Relaxed structures: Ta2VSi3C6

In Ta2VSi3C6, every V atom was replaced by Nb, Hf or W. Each began in the structure of Ta2VSi3C6, and the atoms and the lattice relaxed within its symmetry.

HfTa2Si3C6 (P3m1), held on the lattice of Ta2VSi3C6, relaxed in PBE:
{"group": "P3m1", "cell": {"a": 3.2, "c": 16.167}, "sites": [["C", "1a", 0, 0, 0.3928], ["C", "1a", 0, 0, 0.8836], ["C", "1b", "1/3", "2/3", 0.0295], ["C", "1b", "1/3", "2/3", 0.6925], ["C", "1c", "2/3", "1/3", 0.212], ["C", "1c", "2/3", "1/3", 0.5419], ["Hf", "1b", "1/3", "2/3", 0.8291], ["Si", "1a", 0, 0, 0.5076], ["Si", "1a", 0, 0, 0.9975], ["Si", "1c", "2/3", "1/3", 0.6601], ["Ta", "1b", "1/3", "2/3", 0.1612], ["Ta", "1c", "2/3", "1/3", 0.3382]]}
